Relaxed structures: BeCdHgSe3

In BeCdHgSe3, one Be atom in 4 was replaced by Li, Al or Ga. All runs used one cell of 24 atoms, in which the atoms and the lattice relaxed.

BeCdHgSe3 (P3m1), relaxed in r2SCAN+D3(BJ):
{"group": "P3m1", "cell": {"a": 4.056, "c": 10.315}, "sites": [["Be", "1a", 0, 0, 0.9971], ["Cd", "1b", "1/3", "2/3", 0.6766], ["Hg", "1c", "2/3", "1/3", 0.3082], ["Se", "1a", 0, 0, 0.7857], ["Se", "1b", "1/3", "2/3", 0.4261], ["Se", "1c", "2/3", "1/3", 0.0564]]}

Li substituting for Be in BeCdHgSe3 (P3m1), 1 in 4, relaxed in r2SCAN:
24
Lattice="8.4871 0.2523 0.0618 -4.0251 6.9723 -0.0003 0.0758 0.0434 10.2671" pbc="T T T"
Be 5.831 3.367 0.19
Se 2.201 3.619 2.261
Se 6.444 3.721 2.262
Se 0.209 7.069 2.261
Se 4.453 7.22 2.407
Cd 0.121 2.374 3.312
Cd 4.347 2.51 3.275
Cd -1.91 5.891 3.309
Cd 2.369 6.016 3.336
Se 4.275 2.468 5.882
Se 0.082 2.439 5.965
Se -1.872 5.823 5.964
Se 2.382 6.024 5.966
Hg 2.198 1.268 7.148
Hg 6.426 1.487 7.101
Hg 4.501 4.822 7.101
Hg 0.316 4.83 7.198
Se 2.459 1.419 9.703
Se 6.301 1.408 9.709
Se 4.37 4.752 9.709
Se 0.505 4.939 9.731
Li 0.199 0.114 10.145
Be 4.415 0.224 10.265
Be 2.401 3.712 10.265

Li substituting for Be in BeCdHgSe3 (P3m1), 1 in 4, relaxed in PBEsol:
24
Lattice="8.4124 0.2478 0.0631 -3.9915 6.9136 0 0.0775 0.0447 10.1615" pbc="T T T"
Be 5.821 3.361 0.177
Se 2.177 3.585 2.241
Se 0.202 7.006 2.241
Se 6.406 3.698 2.253
Se 4.409 7.155 2.347
Cd 4.318 2.493 3.23
Cd 0.125 2.339 3.292
Cd -1.905 5.852 3.29
Cd 2.35 5.966 3.303
Se 4.238 2.447 5.822
Se 0.079 2.418 5.917
Se -1.858 5.773 5.916
Se 2.363 5.973 5.91
Hg 6.365 1.473 7.034
Hg 4.458 4.776 7.034
Hg 2.185 1.261 7.067
Hg 0.32 4.794 7.123
Se 2.44 1.408 9.615
Se 6.252 1.385 9.624
Se 4.325 4.722 9.624
Se 0.459 4.874 9.654
Li 0.208 0.12 9.986
Be 4.369 0.218 10.153
Be 2.373 3.675 10.153

Li substituting for Be in BeCdHgSe3 (P3m1), 1 in 4, relaxed in r2SCAN+D3(BJ):
24
Lattice="8.4083 0.2424 0.0659 -3.9942 6.9178 0 0.0802 0.0464 10.2358" pbc="T T T"
Be 5.811 3.355 0.181
Se 2.182 3.587 2.252
Se 6.401 3.696 2.252
Se 0.204 7.014 2.252
Se 4.407 7.156 2.379
Cd 0.125 2.349 3.31
Cd 4.32 2.494 3.267
Cd -1.898 5.851 3.311
Cd 2.344 5.965 3.336
Se 0.079 2.421 5.943
Se 4.228 2.442 5.86
Se -1.856 5.776 5.943
Se 2.36 5.974 5.948
Hg 2.17 1.253 7.138
Hg 6.361 1.474 7.095
Hg 4.459 4.773 7.095
Hg 0.315 4.792 7.186
Se 2.431 1.403 9.681
Se 6.255 1.391 9.687
Se 4.332 4.722 9.687
Se 0.462 4.879 9.714
Li 0.201 0.117 10.095
Be 4.37 0.213 10.237
Be 2.37 3.678 10.238

Al substituting for Be in BeCdHgSe3 (P3m1), 1 in 4, relaxed in r2SCAN:
{"group": "P3m1", "cell": {"a": 8.269, "c": 10.484}, "sites": [["Al", "1a", 0, 0, 0.0015], ["Be", "3d", 0.0063, 0.5032, 0.0075], ["Cd", "1c", "2/3", "1/3", 0.3222], ["Cd", "3d", 0.1714, 0.3428, 0.3267], ["Hg", "1b", "1/3", "2/3", 0.6944], ["Hg", "3d", 0.3329, 0.1664, 0.6796], ["Se", "1a", 0, 0, 0.2301], ["Se", "1b", "1/3", "2/3", 0.947], ["Se", "1c", "2/3", "1/3", 0.5711], ["Se", "3d", 0.1693, 0.3387, 0.5757], ["Se", "3d", 0.3429, 0.1714, 0.9396], ["Se", "3d", 0.5003, 0.0007, 0.2154]]}

Al substituting for Be in BeCdHgSe3 (P3m1), 1 in 4, relaxed in PBEsol:
{"group": "P3m1", "cell": {"a": 8.239, "c": 10.301}, "sites": [["Al", "1a", 0, 0, 0.9958], ["Be", "3d", 0.0006, 0.5003, 0.0051], ["Cd", "1c", "2/3", "1/3", 0.3219], ["Cd", "3d", 0.1708, 0.3416, 0.3257], ["Hg", "1b", "1/3", "2/3", 0.696], ["Hg", "3d", 0.3324, 0.1662, 0.6792], ["Se", "1a", 0, 0, 0.2304], ["Se", "1b", "1/3", "2/3", 0.9492], ["Se", "1c", "2/3", "1/3", 0.5732], ["Se", "3d", 0.1696, 0.3392, 0.5778], ["Se", "3d", 0.3506, 0.1753, 0.9397], ["Se", "3d", 0.5005, 0.0009, 0.2169]]}

Al substituting for Be in BeCdHgSe3 (P3m1), 1 in 4, relaxed in r2SCAN+D3(BJ):
{"group": "P3m1", "cell": {"a": 8.206, "c": 10.444}, "sites": [["Al", "1a", 0, 0, 0.0006], ["Be", "3d", 0.0043, 0.5021, 0.0066], ["Cd", "1c", "2/3", "1/3", 0.3231], ["Cd", "3d", 0.1715, 0.3431, 0.3268], ["Hg", "1b", "1/3", "2/3", 0.6964], ["Hg", "3d", 0.3324, 0.1662, 0.6808], ["Se", "1a", 0, 0, 0.2293], ["Se", "1b", "1/3", "2/3", 0.9476], ["Se", "1c", "2/3", "1/3", 0.5713], ["Se", "3d", 0.1696, 0.3392, 0.5754], ["Se", "3d", 0.345, 0.1725, 0.9397], ["Se", "3d", 0.5005, 0.0011, 0.2147]]}

Ga substituting for Be in BeCdHgSe3 (P3m1), 1 in 4, spin-polarized, relaxed in r2SCAN:
{"group": "P3m1", "cell": {"a": 8.343, "c": 10.288}, "sites": [["Be", "3d", 0.5051, 0.0103, 0.0054], ["Cd", "1c", "2/3", "1/3", 0.3161], ["Cd", "3d", 0.1686, 0.3371, 0.3254], ["Ga", "1a", 0, 0, 0.9865], ["Hg", "1b", "1/3", "2/3", 0.6979], ["Hg", "3d", 0.3367, 0.1684, 0.6813], ["Se", "1a", 0, 0, 0.23], ["Se", "1b", "1/3", "2/3", 0.9495], ["Se", "1c", "2/3", "1/3", 0.5692], ["Se", "3d", 0.0012, 0.5006, 0.2188], ["Se", "3d", 0.1686, 0.3371, 0.5801], ["Se", "3d", 0.3657, 0.1828, 0.9393]]}

Ga substituting for Be in BeCdHgSe3 (P3m1), 1 in 4, spin-polarized, relaxed in PBEsol:
{"group": "P3m1", "cell": {"a": 8.28, "c": 10.197}, "sites": [["Be", "3d", 0.5037, 0.0075, 0.0038], ["Cd", "1c", "2/3", "1/3", 0.3155], ["Cd", "3d", 0.1688, 0.3376, 0.3257], ["Ga", "1a", 0, 0, 0.9864], ["Hg", "1b", "1/3", "2/3", 0.697], ["Hg", "3d", 0.337, 0.1685, 0.6812], ["Se", "1a", 0, 0, 0.2323], ["Se", "1b", "1/3", "2/3", 0.9503], ["Se", "1c", "2/3", "1/3", 0.5693], ["Se", "3d", 0.0015, 0.5007, 0.2187], ["Se", "3d", 0.1686, 0.3372, 0.5809], ["Se", "3d", 0.3658, 0.1829, 0.9394]]}

Ga substituting for Be in BeCdHgSe3 (P3m1), 1 in 4, spin-polarized, relaxed in r2SCAN+D3(BJ):
{"group": "P3m1", "cell": {"a": 8.283, "c": 10.248}, "sites": [["Be", "3d", 0.5042, 0.0083, 0.0051], ["Cd", "1c", "2/3", "1/3", 0.3159], ["Cd", "3d", 0.1683, 0.3365, 0.3258], ["Ga", "1a", 0, 0, 0.9846], ["Hg", "1b", "1/3", "2/3", 0.6976], ["Hg", "3d", 0.3372, 0.1686, 0.6828], ["Se", "1a", 0, 0, 0.2282], ["Se", "1b", "1/3", "2/3", 0.9495], ["Se", "1c", "2/3", "1/3", 0.5686], ["Se", "3d", 0.0017, 0.5009, 0.2184], ["Se", "3d", 0.1683, 0.3366, 0.5799], ["Se", "3d", 0.3657, 0.1829, 0.9399]]}
